Relaxed structures: Ga2PAs

A uniaxial stress strained Ga2PAs along [11-20]. Positive strain is tensile. Indices refer to the conventional cell of the ordered crystal (R3m). On the cubic axes of the simpler crystal in which P and As aren't told apart, [11-20] is of the type <110>. The atoms and the rest of the lattice relaxed, so that the only stress is the imposed one.

Ga2PAs (R3m), +0.5% uniaxial strain along [11-20], relaxed in PBE:
{"group": "Cm", "cell": {"a": 6.878, "b": 3.995, "c": 6.881, "beta": 109.36}, "sites": [["As", "2a", 0.1271, 0.5, 0.8821], ["Ga", "2a", 0, 0.5, 0.4995], ["Ga", "2a", 0.0052, 0, 0.015], ["P", "2a", 0.1273, 0, 0.3825]]}

Ga2PAs (R3m), +1% uniaxial strain along [11-20], relaxed in PBE:
{"group": "Cm", "cell": {"a": 6.869, "b": 4.015, "c": 6.872, "beta": 109.26}, "sites": [["As", "2a", 0.127, 0.5, 0.8823], ["Ga", "2a", 0.0002, 0.5, 0.4994], ["Ga", "2a", 0.0054, 0, 0.0148], ["P", "2a", 0.1272, 0, 0.3827]]}

Ga2PAs (R3m), +1.5% uniaxial strain along [11-20], relaxed in PBE:
{"group": "Cm", "cell": {"a": 6.859, "b": 4.035, "c": 6.862, "beta": 109.15}, "sites": [["As", "2a", 0.1268, 0.5, 0.8825], ["Ga", "2a", 0.0003, 0.5, 0.4993], ["Ga", "2a", 0.0056, 0, 0.0146], ["P", "2a", 0.1271, 0, 0.3828]]}

Ga2PAs (R3m), +1.5% uniaxial strain along [11-20], other dimensions held, relaxed in PBE:
{"group": "Cm", "cell": {"a": 6.886, "b": 4.035, "c": 6.889, "beta": 109.46}, "sites": [["As", "2a", 0.1268, 0.5, 0.8825], ["Ga", "2a", 0.0003, 0.5, 0.4993], ["Ga", "2a", 0.0055, 0, 0.0146], ["P", "2a", 0.1271, 0, 0.3827]]}
